Crystal record: NbTi3S6Se2 (P-3m1)

This crystal was built from NbSn3S6Se2 (P-3m1; itself made from SnS2 by substitution) by replacing Sn by Ti.

The geometry is from rev-vdW-DF2 (VASP, 450 eV cutoff) under symmetry constraints. Single-point runs followed with r2SCAN (VASP).

Computing times, on virtual CPUs of a shared server
Method | k-points | One run
rev-vdW-DF2 (VASP) | 11×11×2 | 3 min on 16 CPUs
r2SCAN (VASP) | 11×11×2 | 40 min on 2 CPUs
One run is the wall time to compute the 12-atom cell from scratch, at fixed geometry with those k-points, plus any analysis of its bands, orbitals and charges, which differs between methods.

The density of states is a broadened average over interpolated bands, and can be 20% or more from the value at the Fermi level itself. The formation energy's elemental references include the S8 molecule.

The crystal is trigonal, P-3m1 (No. 164), with a = 3.403 Å, c = 23.214 Å. Its sites are S 2d (2/3, 1/3, 0.1922), 2d (1/3, 2/3, 0.3146), 2d (2/3, 1/3, 0.4343); Se 2d (1/3, 2/3, 0.0689); Nb 1b (0, 0, 1/2); Ti 2c (0, 0, 0.2534), 1a (0, 0, 0).

Formation energy (eV/atom): rev-vdW-DF2 gives −1.319
Volume per atom (Å³): rev-vdW-DF2 gives 19.40
Density of states within 0.4 eV of E_F (states/eV per atom): rev-vdW-DF2 gives 0.35, r2SCAN gives 0.29

It has no band gap in rev-vdW-DF2, and the states at the Fermi level are mainly Ti d and Nb d.